Crystal record: Zn3InCrO6 (R3m)

The starting structure is that of Zn3InGaO6 (R3m), with Ga replaced by Cr.

VASP relaxed the atoms and the lattice in PBE+U, with PBE PAW potentials (O, Cr_pv, Zn, In_d), a 520 eV cutoff, Gaussian smearing of 0.05 eV, U = 3.7 eV on Cr d and 8×8×8 k-points along the computed cell's own vectors. r2SCAN was run once at that geometry, with no U, from the same starting spins. Its potential for Cr has the 3p shell in the core. The spins are collinear and spin–orbit coupling is left out, so no moment has an orbital part. An atom's moment is the part within a sphere round it, so the atoms' moments needn't add up to the cell's. In a test, such moments on V to Ni lay typically 0.2 to 0.4 μB from measured ordered moments. In a test, a search of spin orders like the one below ended with antiparallel spins for three in four known antiferromagnets, and with parallel ones for seven in eight ferromagnets.

Computing times, on virtual CPUs of a shared Intel Xeon server
Method | k-points | Work | Runs | Total CPU time
PBE+U (VASP) | 8×8×8 | 1 cell of 11 atoms, relaxed | 8 | 17 h
r2SCAN (VASP) | 8×8×8 | 1 cell of 11 atoms, fixed geometry | 1 | 61 min
A total includes any relaxation, mostly from another method's geometry, and further runs for band edges, spin states, other properties or references, whose cells and meshes can differ.

In a metal, r2SCAN tends to overstate moments. The PBE+U formation energy is against the pure elements, each relaxed by the same method but with no U on Cr. It includes the fitted corrections of Wang et al. (2021) that the Materials Project uses: −0.687 eV for each O and −1.999 eV for each Cr. In a test on known compounds, such values lay typically 0.05 eV per atom from measured enthalpies, and over 0.18 in one case of ten. It doesn't show whether the crystal is stable against other compounds.

The crystal is trigonal (R3m). Its 11-atom cell in fractional coordinates:
a, b, c = 3.345, 3.345, 14.193 Å; α, β, γ = 96.77°, 90°, 60°
O 0.0864 0.8272 0.7408
O 0.911 0.178 0.267
O 0.8151 0.3697 0.5546
O 0.1963 0.6074 0.4111
O 0.3062 0.3877 0.0815
O 0.6913 0.6173 0.926
Cr 0.8632 0.2737 0.4105
Zn 0.7386 0.5229 0.7843
Zn 0.2592 0.4817 0.2225
Zn 0.1339 0.7322 0.5983
In 0.9989 0.0023 0.0034

Spin moments in μB, in the same order of atoms:
PBE+U: 0.00 −0.02 −0.02 −0.13 0.00 0.00 3.03 0.00 0.01 0.01 0.00
r2SCAN: 0.00 0.00 0.00 −0.06 0.00 0.00 2.92 0.00 0.01 0.01 0.00

Property | Method and value
Net spin moment of the 11-atom cell | PBE+U gives 3.00 μB, r2SCAN gives 3.00 μB
Formation energy | PBE+U gives −1.882 eV/atom
Volume | PBE+U gives 12.39 Å³ per atom

In PBE+U the state given has parallel spins, and no gap or one of under 0.1 eV. Its spins started with sizes of 4 μB on Cr. The crystal was first relaxed from a start with parallel spins, and two other patterns of signs were then tried at that geometry. The first state is the one given. The nearest other had antiparallel spins that cancel, and lay within 1 meV per atom of Cr of it, above or below. So small a difference leaves the true order open. The relaxation kept the symmetry of the atoms and their starting spins. Any distortions of under 0.02 Å were then averaged out.